Relaxed structures: W2Mo2Se7Te

Biaxial strain was applied to W2Mo2Se7Te in the (100) plane. Positive strain is tensile. Indices refer to the conventional cell of the ordered crystal (Cm). The atoms and the rest of the lattice relaxed, so that the only stress is the imposed one.

W2Mo2Se7Te (Cm), -0.75% biaxial strain in the (100) plane, relaxed in r2SCAN+rVV10:
{"group": "Cm", "cell": {"a": 27.322, "b": 3.308, "c": 5.723, "beta": 102.03}, "sites": [["Mo", "2a", 0.1266, 0, 0.4596], ["Mo", "2a", 0.3718, 0.5, 0.5427], ["Se", "2a", 0.0646, 0.5, 0.231], ["Se", "2a", 0.0647, 0, 0.7332], ["Se", "2a", 0.1889, 0.5, 0.3558], ["Se", "2a", 0.1889, 0, 0.8557], ["Se", "2a", 0.309, 0, 0.6408], ["Se", "2a", 0.3105, 0.5, 0.1445], ["Se", "2a", 0.4341, 0, 0.7668], ["Te", "2a", 0.4424, 0.5, 0.276], ["W", "2a", 0.1269, 0.5, 0.9615], ["W", "2a", 0.3715, 0, 0.0325]]}

W2Mo2Se7Te (Cm), -0.75% biaxial strain in the (100) plane, relaxed in rVV10:
{"group": "Cm", "cell": {"a": 27.412, "b": 3.361, "c": 5.812, "beta": 102.2}, "sites": [["Mo", "2a", 0.1266, 0, 0.4595], ["Mo", "2a", 0.3718, 0.5, 0.5429], ["Se", "2a", 0.0637, 0, 0.7322], ["Se", "2a", 0.0637, 0.5, 0.2299], ["Se", "2a", 0.1898, 0.5, 0.3569], ["Se", "2a", 0.1899, 0, 0.8565], ["Se", "2a", 0.308, 0, 0.6397], ["Se", "2a", 0.3095, 0.5, 0.1436], ["Se", "2a", 0.4351, 0, 0.7679], ["Te", "2a", 0.4434, 0.5, 0.2771], ["W", "2a", 0.1269, 0.5, 0.9614], ["W", "2a", 0.3714, 0, 0.0324]]}

W2Mo2Se7Te (Cm), +0.75% biaxial strain in the (100) plane, relaxed in r2SCAN+rVV10:
{"group": "Cm", "cell": {"a": 27.157, "b": 3.358, "c": 5.809, "beta": 102.3}, "sites": [["Mo", "2a", 0.1266, 0, 0.4594], ["Mo", "2a", 0.3719, 0.5, 0.5436], ["Se", "2a", 0.0648, 0.5, 0.2308], ["Se", "2a", 0.0648, 0, 0.7336], ["Se", "2a", 0.1887, 0.5, 0.3553], ["Se", "2a", 0.1887, 0, 0.8557], ["Se", "2a", 0.3092, 0, 0.6411], ["Se", "2a", 0.3109, 0.5, 0.1447], ["Se", "2a", 0.434, 0, 0.7669], ["Te", "2a", 0.4421, 0.5, 0.2756], ["W", "2a", 0.1269, 0.5, 0.9615], ["W", "2a", 0.3715, 0, 0.0318]]}

W2Mo2Se7Te (Cm), +0.75% biaxial strain in the (100) plane, relaxed in rVV10:
{"group": "Cm", "cell": {"a": 27.227, "b": 3.411, "c": 5.899, "beta": 102.48}, "sites": [["Mo", "2a", 0.1281, 0, 0.4563], ["Mo", "2a", 0.3734, 0.5, 0.5407], ["Se", "2a", 0.065, 0.5, 0.232], ["Se", "2a", 0.1901, 0, 0.8561], ["Se", "2a", 0.1918, 0.5, 0.3601], ["Se", "2a", 0.3103, 0.5, 0.1434], ["Se", "2a", 0.3104, 0, 0.6435], ["Se", "2a", 0.4361, 0, 0.7703], ["Se", "2a", 0.4362, 0.5, 0.2675], ["Te", "2a", 0.0569, 0, 0.7232], ["W", "2a", 0.1286, 0.5, 0.9683], ["W", "2a", 0.3731, 0, 0.0385]]}

W2Mo2Se7Te (Cm), +1.5% biaxial strain in the (100) plane, relaxed in r2SCAN+rVV10:
{"group": "Cm", "cell": {"a": 27.067, "b": 3.383, "c": 5.852, "beta": 102.44}, "sites": [["Mo", "2a", 0.1281, 0, 0.4559], ["Mo", "2a", 0.3734, 0.5, 0.5408], ["Se", "2a", 0.066, 0.5, 0.2329], ["Se", "2a", 0.189, 0, 0.8551], ["Se", "2a", 0.1908, 0.5, 0.3587], ["Se", "2a", 0.3114, 0, 0.645], ["Se", "2a", 0.3114, 0.5, 0.1444], ["Se", "2a", 0.4351, 0.5, 0.2663], ["Se", "2a", 0.4351, 0, 0.7693], ["Te", "2a", 0.058, 0, 0.7245], ["W", "2a", 0.1285, 0.5, 0.9685], ["W", "2a", 0.3732, 0, 0.0385]]}

W2Mo2Se7Te (Cm), +1.5% biaxial strain in the (100) plane, relaxed in rVV10:
{"group": "Cm", "cell": {"a": 27.132, "b": 3.437, "c": 5.943, "beta": 102.62}, "sites": [["Mo", "2a", 0.1281, 0, 0.4558], ["Mo", "2a", 0.3734, 0.5, 0.5407], ["Se", "2a", 0.065, 0.5, 0.2319], ["Se", "2a", 0.19, 0, 0.8561], ["Se", "2a", 0.1918, 0.5, 0.3601], ["Se", "2a", 0.3104, 0.5, 0.1434], ["Se", "2a", 0.3104, 0, 0.6437], ["Se", "2a", 0.4361, 0, 0.7704], ["Se", "2a", 0.4361, 0.5, 0.2673], ["Te", "2a", 0.057, 0, 0.7234], ["W", "2a", 0.1286, 0.5, 0.9687], ["W", "2a", 0.3731, 0, 0.0385]]}

W2Mo2Se7Te (Cm), +1.5% biaxial strain in the (100) plane, other dimensions held, relaxed in r2SCAN+rVV10:
{"group": "Cm", "cell": {"a": 27.26, "b": 3.383, "c": 5.852, "beta": 102.35}, "sites": [["Mo", "2a", 0.1281, 0, 0.4561], ["Mo", "2a", 0.3734, 0.5, 0.5407], ["Se", "2a", 0.0665, 0.5, 0.2335], ["Se", "2a", 0.1885, 0, 0.8549], ["Se", "2a", 0.1904, 0.5, 0.3584], ["Se", "2a", 0.3118, 0, 0.6453], ["Se", "2a", 0.3118, 0.5, 0.1447], ["Se", "2a", 0.4346, 0.5, 0.2659], ["Se", "2a", 0.4347, 0, 0.7687], ["Te", "2a", 0.0585, 0, 0.7251], ["W", "2a", 0.1285, 0.5, 0.9685], ["W", "2a", 0.3731, 0, 0.0384]]}

W2Mo2Se7Te (Cm), +1.5% biaxial strain in the (100) plane, other dimensions held, relaxed in rVV10:
{"group": "Cm", "cell": {"a": 27.33, "b": 3.437, "c": 5.943, "beta": 102.52}, "sites": [["Mo", "2a", 0.1281, 0, 0.4559], ["Mo", "2a", 0.3734, 0.5, 0.5408], ["Se", "2a", 0.0655, 0.5, 0.2324], ["Se", "2a", 0.1896, 0, 0.8557], ["Se", "2a", 0.1914, 0.5, 0.3595], ["Se", "2a", 0.3108, 0.5, 0.1438], ["Se", "2a", 0.3108, 0, 0.6442], ["Se", "2a", 0.4356, 0.5, 0.267], ["Se", "2a", 0.4356, 0, 0.7699], ["Te", "2a", 0.0575, 0, 0.7238], ["W", "2a", 0.1286, 0.5, 0.9686], ["W", "2a", 0.3731, 0, 0.0385]]}
